ZrTi2V (P4/mmm)

ZrTi2V was derived from ZrTi2Mo (P4/mmm) by replacing Mo by V.

Method
Structure relaxed by r2SCAN in the program VASP. Also run on that structure: RPA@r2SCAN (VASP). Relaxed separately: PBEsol (VASP).

Computing times, on virtual CPUs of a shared Intel Xeon server
Method | k-points | One run
r2SCAN (VASP) | 12×12×6 | 5.6 min on 1 CPU
PBEsol (VASP) | 12×12×6 | 3.2 min on 1 CPU
RPA@r2SCAN (VASP) | n/a | 79 min on 16 CPUs
One run is the wall time to compute the 4-atom cell from scratch, at fixed geometry with those k-points, plus any analysis of its bands, orbitals and charges, which differs between methods. The RPA's time for a cell covers about twenty starts of its program, on the primitive cell and several k-meshes, which count as one run.

A machine-learned potential finds that this structure, once disturbed, distorts and gains at least 11 meV per atom. The RPA's numerical error is about 5 meV per atom in a crystal with a clear gap and 15 in one without, or at times three times that, so it doesn't resolve smaller differences. Optical values are for the mean permittivity over polarisations, from direct transitions, broadened by 0.1 eV or more, and lack excitons, local fields and phonons. They have a k-mesh of their own (30×30×16), which can leave them a few per cent off. Free electrons have Gaussian fillings of 0.2 eV here, and an assumed damping of 0.1 eV. In tests on known metals, the reflectance of orange or red light was typically 5 points off, but up to 30 in coloured ones such as copper and gold. In tests on known crystals, the index and extinction at 193 nm were typically 0.1 off, and at times 0.6. The Fermi velocity is from interpolated bands, which at times puts it 10 to 20% too low. The density of states is a broadened average over interpolated bands, and can be 20% or more from the value at the Fermi level itself.

Structure
The crystal is tetragonal (P4/mmm). Its primitive cell in fractional coordinates:
a, b, c = 3.257, 3.257, 6.678 Å; α, β, γ = 90°, 90°, 90°
Ti 0.5 0.5 0.2949
Ti 0.5 0.5 0.7051
Zr 0 0 0
V 0 0 0.5

Properties
Property | Method and value
Formation energy (eV/atom) | r2SCAN gives 0.090, PBEsol gives 0.066, RPA@r2SCAN gives 0.090
Volume per atom (Å³) | r2SCAN gives 17.71, PBEsol gives 17.00
Reflectance at 589 nm (%) | r2SCAN gives 51.9, PBEsol gives 52.6
Refractive index at 589 nm | r2SCAN gives 2.84, PBEsol gives 2.95
Extinction coefficient at 193 nm | r2SCAN gives 1.97, PBEsol gives 2.04
Density of states at E_F (states/eV per atom) | r2SCAN gives 1.48, PBEsol gives 1.59
Mean Fermi velocity (10⁵ m/s) | r2SCAN gives 2.7, PBEsol gives 2.7

It has no band gap in r2SCAN, and the states at the Fermi level are mainly Ti d and V d.

Stability
In r2SCAN it is unstable against its elements.